Relaxed structures: CaCu2O2

A uniaxial stress strained CaCu2O2 along [110]. Positive strain is tensile. Indices refer to the conventional cell of the ordered crystal (I41/amd). The atoms and the rest of the lattice relaxed, so that the only stress is the imposed one.

CaCu2O2 (I41/amd), relaxed in LDA (SIESTA):
{"group": "I4_1/amd", "origin": 2, "cell": {"a": 5.065, "c": 9.493}, "sites": [["Ca", "4b", 0, 0.25, 0.375], ["Cu", "8c", 0, 0, 0], ["O", "8e", 0, 0.25, 0.14]]}

CaCu2O2 (I41/amd), -1.6% uniaxial strain along [110], relaxed in r2SCAN (VASP):
{"group": "Fddd", "origin": 2, "cell": {"a": 7.294, "b": 7.453, "c": 9.581}, "sites": [["Ca", "8b", 0.125, 0.125, 0.625], ["Cu", "16c", 0, 0, 0], ["O", "16g", 0.125, 0.125, 0.3867]]}

CaCu2O2 (I41/amd), -1.6% uniaxial strain along [110], relaxed in PBE (Quantum ESPRESSO) (doubtful):
{"group": "Fddd", "origin": 2, "cell": {"a": 7.428, "b": 7.585, "c": 9.541}, "sites": [["Ca", "8b", 0.125, 0.125, 0.625], ["Cu", "16c", 0, 0, 0], ["O", "16g", 0.125, 0.125, 0.3865]]}

CaCu2O2 (I41/amd), -1.6% uniaxial strain along [110], relaxed in LDA (SIESTA):
{"group": "Fddd", "origin": 2, "cell": {"a": 7.049, "b": 7.213, "c": 9.519}, "sites": [["Ca", "8b", 0.125, 0.125, 0.625], ["Cu", "16c", 0, 0, 0], ["O", "16g", 0.125, 0.125, 0.3903]]}

CaCu2O2 (I41/amd), -0.8% uniaxial strain along [110], relaxed in r2SCAN (VASP):
{"group": "Fddd", "origin": 2, "cell": {"a": 7.353, "b": 7.432, "c": 9.564}, "sites": [["Ca", "8b", 0.125, 0.125, 0.625], ["Cu", "16c", 0, 0, 0], ["O", "16g", 0.125, 0.125, 0.3865]]}

CaCu2O2 (I41/amd), -0.8% uniaxial strain along [110], relaxed in PBE (Quantum ESPRESSO) (doubtful):
{"group": "Fddd", "origin": 2, "cell": {"a": 7.489, "b": 7.566, "c": 9.522}, "sites": [["Ca", "8b", 0.125, 0.125, 0.625], ["Cu", "16c", 0, 0, 0], ["O", "16g", 0.125, 0.125, 0.3863]]}

CaCu2O2 (I41/amd), -0.8% uniaxial strain along [110], relaxed in LDA (SIESTA):
{"group": "Fddd", "origin": 2, "cell": {"a": 7.106, "b": 7.187, "c": 9.506}, "sites": [["Ca", "8b", 0.125, 0.125, 0.625], ["Cu", "16c", 0, 0, 0], ["O", "16g", 0.125, 0.125, 0.3902]]}

CaCu2O2 (I41/amd), +0.8% uniaxial strain along [110], relaxed in r2SCAN (VASP):
{"group": "Fddd", "origin": 2, "cell": {"a": 7.393, "b": 7.472, "c": 9.529}, "sites": [["Ca", "8a", 0.125, 0.125, 0.125], ["Cu", "16d", 0, 0, 0.5], ["O", "16g", 0.125, 0.125, 0.3639]]}

CaCu2O2 (I41/amd), +0.8% uniaxial strain along [110], relaxed in PBE (Quantum ESPRESSO) (doubtful):
{"group": "Fddd", "origin": 2, "cell": {"a": 7.531, "b": 7.61, "c": 9.486}, "sites": [["Ca", "8a", 0.125, 0.125, 0.125], ["Cu", "16d", 0, 0, 0.5], ["O", "16g", 0.125, 0.125, 0.3641]]}

CaCu2O2 (I41/amd), +0.8% uniaxial strain along [110], relaxed in LDA (SIESTA):
{"group": "Fddd", "origin": 2, "cell": {"a": 7.14, "b": 7.221, "c": 9.478}, "sites": [["Ca", "8a", 0.125, 0.125, 0.125], ["Cu", "16d", 0, 0, 0.5], ["O", "16g", 0.125, 0.125, 0.3602]]}

CaCu2O2 (I41/amd), +1.6% uniaxial strain along [110], relaxed in r2SCAN (VASP):
{"group": "Fddd", "origin": 2, "cell": {"a": 7.374, "b": 7.531, "c": 9.512}, "sites": [["Ca", "8a", 0.125, 0.125, 0.125], ["Cu", "16d", 0, 0, 0.5], ["O", "16g", 0.125, 0.125, 0.3641]]}

CaCu2O2 (I41/amd), +1.6% uniaxial strain along [110], relaxed in PBE (Quantum ESPRESSO) (doubtful):
{"group": "Fddd", "origin": 2, "cell": {"a": 7.517, "b": 7.67, "c": 9.467}, "sites": [["Ca", "8a", 0.125, 0.125, 0.125], ["Cu", "16d", 0, 0, 0.5], ["O", "16g", 0.125, 0.125, 0.3643]]}

CaCu2O2 (I41/amd), +1.6% uniaxial strain along [110], relaxed in LDA (SIESTA):
{"group": "Fddd", "origin": 2, "cell": {"a": 7.116, "b": 7.278, "c": 9.464}, "sites": [["Ca", "8a", 0.125, 0.125, 0.125], ["Cu", "16d", 0, 0, 0.5], ["O", "16g", 0.125, 0.125, 0.3604]]}

CaCu2O2 (I41/amd), +1.6% uniaxial strain along [110], other dimensions held, relaxed in r2SCAN (VASP):
{"group": "Fddd", "origin": 2, "cell": {"a": 7.413, "b": 7.531, "c": 9.547}, "sites": [["Ca", "8a", 0.125, 0.125, 0.125], ["Cu", "16d", 0, 0, 0.5], ["O", "16g", 0.125, 0.125, 0.3645]]}

CaCu2O2 (I41/amd), +1.6% uniaxial strain along [110], other dimensions held, relaxed in PBE (Quantum ESPRESSO) (doubtful):
{"group": "Fddd", "origin": 2, "cell": {"a": 7.549, "b": 7.67, "c": 9.504}, "sites": [["Ca", "8a", 0.125, 0.125, 0.125], ["Cu", "16d", 0, 0, 0.5], ["O", "16g", 0.125, 0.125, 0.3647]]}

CaCu2O2 (I41/amd), +1.6% uniaxial strain along [110], other dimensions held, relaxed in LDA (SIESTA):
{"group": "Fddd", "origin": 2, "cell": {"a": 7.164, "b": 7.278, "c": 9.493}, "sites": [["Ca", "8a", 0.125, 0.125, 0.125], ["Cu", "16d", 0, 0, 0.5], ["O", "16g", 0.125, 0.125, 0.3608]]}
